Relaxed structures: SnSSe

In SnSSe, one Sn atom in 8 (next to 6 S) was replaced by Nb, Sb or Bi. All runs used one cell of 24 atoms, in which the atoms and the lattice relaxed.

Nb substituting for Sn (next to 6 S) in SnSSe (P3m1), 1 in 8, spin-polarized, relaxed in PBE+D3(BJ) (GPAW):
{"group": "P3m1", "cell": {"a": 7.496, "c": 11.732}, "sites": [["Nb", "1a", 0, 0, 0.3481], ["S", "1b", "1/3", "2/3", 0.499], ["S", "1c", "2/3", "1/3", 0.2509], ["S", "3d", 0.1624, 0.3249, 0.2533], ["S", "3d", 0.3097, 0.1548, 0.493], ["Se", "1a", 0, 0, 0.7394], ["Se", "1b", "1/3", "2/3", 0.0149], ["Se", "3d", 0.0008, 0.5004, 0.7384], ["Se", "3d", 0.3347, 0.1673, 0.0143], ["Sn", "1c", "2/3", "1/3", 0.8754], ["Sn", "3d", 0.1667, 0.3333, 0.8764], ["Sn", "3d", 0.5041, 0.0083, 0.382]]}

Sb substituting for Sn (next to 6 S) in SnSSe (P3m1), 1 in 8, relaxed in PBE+D3(BJ) (GPAW):
{"group": "P3m1", "cell": {"a": 7.519, "c": 11.762}, "sites": [["S", "1b", "1/3", "2/3", 0.4978], ["S", "1c", "2/3", "1/3", 0.252], ["S", "3d", 0.1703, 0.3407, 0.2497], ["S", "3d", 0.3409, 0.1704, 0.4999], ["Sb", "1a", 0, 0, 0.3742], ["Se", "1a", 0, 0, 0.7381], ["Se", "1b", "1/3", "2/3", 0.0127], ["Se", "3d", 0.0001, 0.5, 0.7381], ["Se", "3d", 0.3334, 0.1667, 0.0125], ["Sn", "1c", "2/3", "1/3", 0.875], ["Sn", "3d", 0.1665, 0.3331, 0.8752], ["Sn", "3d", 0.5001, 0.0001, 0.3747]]}

Bi substituting for Sn (next to 6 S) in SnSSe (P3m1), 1 in 8, relaxed in PBE+D3(BJ) (GPAW):
{"group": "P3m1", "cell": {"a": 7.562, "c": 11.717}, "sites": [["Bi", "1a", 0, 0, 0.375], ["S", "1b", "1/3", "2/3", 0.4989], ["S", "1c", "2/3", "1/3", 0.251], ["S", "3d", 0.175, 0.3501, 0.2478], ["S", "3d", 0.3516, 0.1758, 0.5026], ["Se", "1a", 0, 0, 0.7372], ["Se", "1b", "1/3", "2/3", 0.0119], ["Se", "3d", 0.3326, 0.1663, 0.0124], ["Se", "3d", 0.5001, 0.0003, 0.738], ["Sn", "1c", "2/3", "1/3", 0.8754], ["Sn", "3d", 0.1664, 0.3328, 0.8746], ["Sn", "3d", 0.5, 0, 0.3748]]}
